Relaxed structures: SrNi2Zn3

In SrNi2Zn3, one Ni atom in 12 was replaced by Pd, Ag or Pt. All runs used one cell of 36 atoms, in which the atoms and the lattice relaxed.

SrNi2Zn3 (P6/mmm), relaxed in r2SCAN:
{"group": "P6/mmm", "cell": {"a": 5.416, "c": 3.866}, "sites": [["Ni", "2c", "1/3", "2/3", 0], ["Sr", "1a", 0, 0, 0], ["Zn", "3g", 0, 0.5, 0.5]]}

SrNi2Zn3 (P6/mmm), relaxed in HSE06:
{"group": "P6/mmm", "cell": {"a": 5.481, "c": 3.894}, "sites": [["Ni", "2c", "1/3", "2/3", 0], ["Sr", "1a", 0, 0, 0], ["Zn", "3g", 0, 0.5, 0.5]]}

Pd substituting for Ni in SrNi2Zn3 (P6/mmm), 1 in 12, relaxed in r2SCAN:
{"group": "R32", "cell": {"a": 9.405, "c": 23.335}, "sites": [["Ni", "3b", 0, 0, 0.5], ["Ni", "6c", 0, 0, 0.167], ["Ni", "6c", 0, 0, 0.3328], ["Ni", "9d", 0, 0.3349, 0], ["Ni", "9e", 0, 0.3295, 0.5], ["Pd", "3a", 0, 0, 0], ["Sr", "9d", 0, 0.6651, 0], ["Sr", "9e", 0, 0.6669, 0.5], ["Zn", "18f", 0.0001, 0.1655, 0.4162], ["Zn", "18f", 0.0003, 0.171, 0.0857], ["Zn", "18f", 0.0004, 0.167, 0.2499]]}

Pd substituting for Ni in SrNi2Zn3 (P6/mmm), 1 in 12, relaxed in PBEsol:
{"group": "R32", "cell": {"a": 9.314, "c": 23.295}, "sites": [["Ni", "3b", 0, 0, 0.5], ["Ni", "6c", 0, 0, 0.1671], ["Ni", "6c", 0, 0, 0.3328], ["Ni", "9d", 0, 0.3341, 0], ["Ni", "9e", 0, 0.3295, 0.5], ["Pd", "3a", 0, 0, 0], ["Sr", "9d", 0, 0.6648, 0], ["Sr", "9e", 0, 0.6667, 0.5], ["Zn", "18f", 0, 0.1655, 0.4162], ["Zn", "18f", 0.0003, 0.1706, 0.0857], ["Zn", "18f", 0.0004, 0.1671, 0.2499]]}

Pd substituting for Ni in SrNi2Zn3 (P6/mmm), 1 in 12, relaxed in HSE06:
{"group": "R32", "cell": {"a": 9.515, "c": 23.509}, "sites": [["Ni", "3b", 0, 0, 0.5], ["Ni", "6c", 0, 0, 0.1674], ["Ni", "6c", 0, 0, 0.3327], ["Ni", "9d", 0, 0.3334, 0], ["Ni", "9e", 0, 0.3297, 0.5], ["Pd", "3a", 0, 0, 0], ["Sr", "9d", 0, 0.6647, 0], ["Sr", "9e", 0, 0.6672, 0.5], ["Zn", "18f", 0.0001, 0.1656, 0.5839], ["Zn", "18f", 0.0002, 0.1673, 0.25], ["Zn", "18f", 0.0003, 0.1702, 0.0859]]}

Ag substituting for Ni in SrNi2Zn3 (P6/mmm), 1 in 12, relaxed in r2SCAN:
{"group": "R32", "cell": {"a": 9.421, "c": 23.403}, "sites": [["Ag", "3a", 0, 0, 0], ["Ni", "3b", 0, 0, 0.5], ["Ni", "6c", 0, 0, 0.1675], ["Ni", "6c", 0, 0, 0.3323], ["Ni", "9d", 0, 0.33, 0], ["Ni", "9e", 0, 0.3259, 0.5], ["Sr", "9d", 0, 0.6615, 0], ["Sr", "9e", 0, 0.6671, 0.5], ["Zn", "18f", 0.0003, 0.1677, 0.7501], ["Zn", "18f", 0.0005, 0.1725, 0.0875], ["Zn", "18f", 0.0009, 0.1653, 0.5842]]}

Ag substituting for Ni in SrNi2Zn3 (P6/mmm), 1 in 12, relaxed in PBEsol:
{"group": "R32", "cell": {"a": 9.329, "c": 23.364}, "sites": [["Ag", "3a", 0, 0, 0], ["Ni", "3b", 0, 0, 0.5], ["Ni", "6c", 0, 0, 0.1677], ["Ni", "6c", 0, 0, 0.3324], ["Ni", "9d", 0, 0.3293, 0], ["Ni", "9e", 0, 0.3259, 0.5], ["Sr", "9d", 0, 0.6611, 0], ["Sr", "9e", 0, 0.6669, 0.5], ["Zn", "18f", 0.0003, 0.1679, 0.75], ["Zn", "18f", 0.0005, 0.1718, 0.0874], ["Zn", "18f", 0.0009, 0.1655, 0.5842]]}

Ag substituting for Ni in SrNi2Zn3 (P6/mmm), 1 in 12, relaxed in HSE06:
{"group": "R32", "cell": {"a": 9.524, "c": 23.631}, "sites": [["Ag", "3b", 0, 0, 0.5], ["Ni", "3a", 0, 0, 0], ["Ni", "6c", 0, 0, 0.1678], ["Ni", "6c", 0, 0, 0.3317], ["Ni", "9d", 0, 0.3256, 0], ["Ni", "9e", 0, 0.3274, 0.5], ["Sr", "9d", 0, 0.6677, 0], ["Sr", "9e", 0, 0.6604, 0.5], ["Zn", "18f", 0.0005, 0.1716, 0.5882], ["Zn", "18f", 0.0007, 0.1686, 0.2499], ["Zn", "18f", 0.0014, 0.1657, 0.0844]]}

Pt substituting for Ni in SrNi2Zn3 (P6/mmm), 1 in 12, relaxed in r2SCAN:
{"group": "R32", "cell": {"a": 9.407, "c": 23.332}, "sites": [["Ni", "3b", 0, 0, 0.5], ["Ni", "6c", 0, 0, 0.1675], ["Ni", "6c", 0, 0, 0.333], ["Ni", "9d", 0, 0.3366, 0], ["Ni", "9e", 0, 0.3304, 0.5], ["Pt", "3a", 0, 0, 0], ["Sr", "9d", 0, 0.6653, 0], ["Sr", "9e", 0, 0.6668, 0.5], ["Zn", "18f", 0.0002, 0.1656, 0.4164], ["Zn", "18f", 0.0003, 0.171, 0.0857], ["Zn", "18f", 0.0006, 0.167, 0.2499]]}

Pt substituting for Ni in SrNi2Zn3 (P6/mmm), 1 in 12, relaxed in PBEsol:
{"group": "R32", "cell": {"a": 9.316, "c": 23.294}, "sites": [["Ni", "3a", 0, 0, 0], ["Ni", "6c", 0, 0, 0.1671], ["Ni", "6c", 0, 0, 0.3324], ["Ni", "9d", 0, 0.3301, 0], ["Ni", "9e", 0, 0.3352, 0.5], ["Pt", "3b", 0, 0, 0.5], ["Sr", "9d", 0, 0.6667, 0], ["Sr", "9e", 0, 0.6649, 0.5], ["Zn", "18f", 0.0001, 0.1656, 0.9164], ["Zn", "18f", 0.0004, 0.1707, 0.5858], ["Zn", "18f", 0.0006, 0.1672, 0.75]]}

Pt substituting for Ni in SrNi2Zn3 (P6/mmm), 1 in 12, relaxed in HSE06:
{"group": "R32", "cell": {"a": 9.514, "c": 23.501}, "sites": [["Ni", "3b", 0, 0, 0.5], ["Ni", "6c", 0, 0, 0.1679], ["Ni", "6c", 0, 0, 0.333], ["Ni", "9d", 0, 0.3348, 0], ["Ni", "9e", 0, 0.3308, 0.5], ["Pt", "3a", 0, 0, 0], ["Sr", "9d", 0, 0.6652, 0], ["Sr", "9e", 0, 0.6668, 0.5], ["Zn", "18f", 0.0001, 0.1657, 0.4164], ["Zn", "18f", 0.0004, 0.1702, 0.0857], ["Zn", "18f", 0.0005, 0.1673, 0.2501]]}
